Relaxed structures: Kr

The crystal structure of Kr was changed from fcc to hcp or bcc. The composition was held, and the atoms and the lattice relaxed within each structure's symmetry.

Kr (Fm-3m), relaxed in optB86b-vdW (VASP):
{"group": "Fm-3m", "cell": {"a": 5.648}, "sites": [["Kr", "4a", 0, 0, 0]]}

Kr (Fm-3m), relaxed in SCAN+rVV10 (VASP):
{"group": "Fm-3m", "cell": {"a": 5.539}, "sites": [["Kr", "4a", 0, 0, 0]]}

Kr (P63/mmc), relaxed in optB86b-vdW (VASP):
{"group": "P6_3/mmc", "cell": {"a": 3.997, "c": 6.508}, "sites": [["Kr", "2c", "1/3", "2/3", 0.25]]}

Kr (P63/mmc), relaxed in SCAN+rVV10 (VASP):
{"group": "P6_3/mmc", "cell": {"a": 3.924, "c": 6.378}, "sites": [["Kr", "2c", "1/3", "2/3", 0.25]]}

Kr (Im-3m), relaxed in optB86b-vdW (VASP):
{"group": "Im-3m", "cell": {"a": 4.51}, "sites": [["Kr", "2a", 0, 0, 0]]}

Kr (Im-3m), relaxed in SCAN+rVV10 (VASP):
{"group": "Im-3m", "cell": {"a": 4.413}, "sites": [["Kr", "2a", 0, 0, 0]]}
